Relaxed structures: Ba3HfTi2O9

One point defect at a time was put into Ba3HfTi2O9: O vacancy (next to 1 Hf and 1 Ti); O vacancy (next to 2 Hf); Cu interstitial. The perfect cell has 30 atoms. Its lattice was held, and the atoms relaxed.

A neutral O vacancy (next to 1 Hf and 1 Ti) in Ba3HfTi2O9 (Cmm2), 30-atom cell, spin-polarized, relaxed in PBEsol (Quantum ESPRESSO):
29
Lattice="-0.0082 5.6833 4.1331 -0.0082 -5.6833 4.1331 8.5259 -2.8417 0.0169" pbc="T T T"
Ti 5.541 -2.917 2.013
Ti 2.843 0.005 1.995
Hf 8.49 -5.685 2.108
O 4.229 -4.264 2.14
O 7.071 -4.138 2.135
O 1.462 -1.421 2.109
O 4.301 -1.39 2.128
O 1.359 1.344 2.111
O 4.197 1.45 2.111
Ba 5.574 -5.68 4.126
Ba 2.861 -2.839 4.124
Ba 5.576 0.018 4.134
Ba 2.864 2.848 4.126
O 2.824 -5.69 4.243
O 8.431 -5.735 4.199
O 5.633 -2.817 4.215
Ba 8.511 -2.84 4.164
O 2.824 0.002 4.241
O 8.428 -0.047 4.161
Ba 8.501 2.838 4.151
O 5.659 2.884 4.297
Ti 5.607 -2.824 6.097
Ti 2.835 0.009 6.126
O 6.98 -4.282 6.248
Hf 0.024 -2.769 6.222
O 4.221 -1.416 6.248
O 1.421 1.372 6.248
O 7.012 -1.466 6.25
O 1.421 -1.393 6.253

A neutral O vacancy (next to 2 Hf) in Ba3HfTi2O9 (Cmm2), 30-atom cell, relaxed in PBEsol (Quantum ESPRESSO):
29
Lattice="-0.0082 5.6833 4.1331 -0.0082 -5.6833 4.1331 8.5259 -2.8417 0.0169" pbc="T T T"
Ti 5.618 -2.843 1.969
Ti 2.829 -0.001 1.966
Hf 8.489 -5.683 2.094
O 4.226 -4.263 2.134
O 7.031 -1.457 2.084
O 4.23 -1.425 2.129
Hf 8.489 0 2.124
O 1.422 1.386 2.077
O 4.226 1.421 2.125
O 7.03 -4.226 2.176
O 1.422 -1.385 2.17
Ba 5.574 -5.684 4.12
Ba 2.87 -2.841 4.114
Ba 5.577 -0.001 4.116
Ba 2.867 2.842 4.11
Ba 8.485 -2.841 4.153
O 8.485 0 4.183
Ba 8.485 2.841 4.153
O 2.811 -5.712 4.265
O 5.632 -2.813 4.27
O 2.822 0.03 4.259
O 5.621 2.812 4.265
Ti 5.615 -2.841 6.104
Ti 2.826 0.001 6.097
O 7.022 -4.227 6.221
O 1.413 -1.385 6.206
O 7.021 -1.457 6.314
O 4.213 -1.417 6.263
O 1.414 1.385 6.298

A neutral Cu interstitial in Ba3HfTi2O9 (Cmm2), 30-atom cell, relaxed in PBEsol (Quantum ESPRESSO):
31
Lattice="-0.0082 5.6833 4.1331 -0.0082 -5.6833 4.1331 8.5259 -2.8417 0.0169" pbc="T T T"
Ba 8.502 -2.852 0.032
O 4.193 -1.466 2.032
Ti 2.861 -0.009 1.978
Hf 8.489 -5.689 2.125
O 4.258 -4.298 2.147
O 7.018 -1.481 2.093
O 1.429 -1.361 2.112
Hf 8.497 0 2.084
O 1.477 1.414 2.096
O 4.253 1.381 2.055
O 7.022 -4.232 2.204
Ti 5.579 -2.84 2.175
O 5.422 -2.651 4.123
Ba 0.411 0.193 4.139
O 5.625 2.744 4.12
Ba 5.431 -6.048 4.163
O 2.794 -5.698 4.194
Cu 6.794 -3.928 4.217
O 0.011 -2.914 4.156
Ba 2.822 -2.851 4.155
O 2.924 -0.003 4.232
Ba 5.607 0.002 4.176
O 8.479 0.04 4.173
Ba 2.84 2.815 4.159
O 7.013 -4.236 6.164
O 7.007 -1.483 6.23
O 1.417 -1.361 6.222
Ti 2.864 -0.006 6.206
O 1.462 1.41 6.228
Ti 5.563 -2.855 6.297
O 4.187 -1.474 6.294
